Hexagonal W2AlN from first principles

W2AlN was modelled from Ti2AlN (P63/mmc) by replacing Ti by W.

How was it computed?
PBEsol: plane-wave DFT (our DFT code), gave the structure
PET-OMat-S: machine-learned potential, relaxed for itself
r2SCAN: meta-GGA DFT (VASP), at the PBEsol geometry

Computing times, on virtual CPUs of a shared Intel Xeon (Granite Rapids) server
Method | k-points | One run
PBEsol (our DFT code) | 14×14×3 | 32 s on 1 CPU
r2SCAN (VASP) | 14×14×3 | not given
PET-OMat-S | n/a | under 1 s on 1 CPU
One run is the wall time to compute the 8-atom cell from scratch, at fixed geometry with those k-points, plus any analysis of its bands, orbitals and charges, which differs between methods.

The density of states is a broadened average over interpolated bands, and can be 20% or more from the value at the Fermi level itself. PBEsol: This metal's shear constants change too much with the k-mesh or smearing to give.

Where are the atoms?
The crystal is hexagonal (P63/mmc). Its primitive cell in JSON:
{"lattice_angstrom": [[2.8114, 0.0, 0.0], [-1.4057, 2.4347, 0.0], [0.0, 0.0, 14.7758]], "species": ["N", "N", "Al", "Al", "W", "W", "W", "W"], "fractional": [[0.0, 0.0, 0.0], [0.0, 0.0, 0.5], [0.3333, 0.6667, 0.75], [0.6667, 0.3333, 0.25], [0.3333, 0.6667, 0.0973], [0.6667, 0.3333, 0.5973], [0.6667, 0.3333, 0.9027], [0.3333, 0.6667, 0.4027]]}

What is known of its stability?
At 0 K, PBEsol finds no imaginary vibration at the zone centre, though local-orbital PBE in the program CP2K finds it unstable against strain.

What does the calculation predict?
Property | Method and value
Formation energy (eV/atom) | PBEsol gives −0.103, PET-OMat-S gives −0.087
Volume per atom (Å³) | PBEsol gives 12.64, PET-OMat-S gives 12.93
Bulk modulus (GPa) | PBEsol gives 271, PET-OMat-S gives 242
Density of states at E_F (states/eV per atom) | PBEsol gives 0.49, r2SCAN gives 0.41
Highest phonon at Γ (cm⁻¹) | PBEsol gives 610, PET-OMat-S gives 577

It has no band gap in PBEsol, and the states at the Fermi level are mainly W d.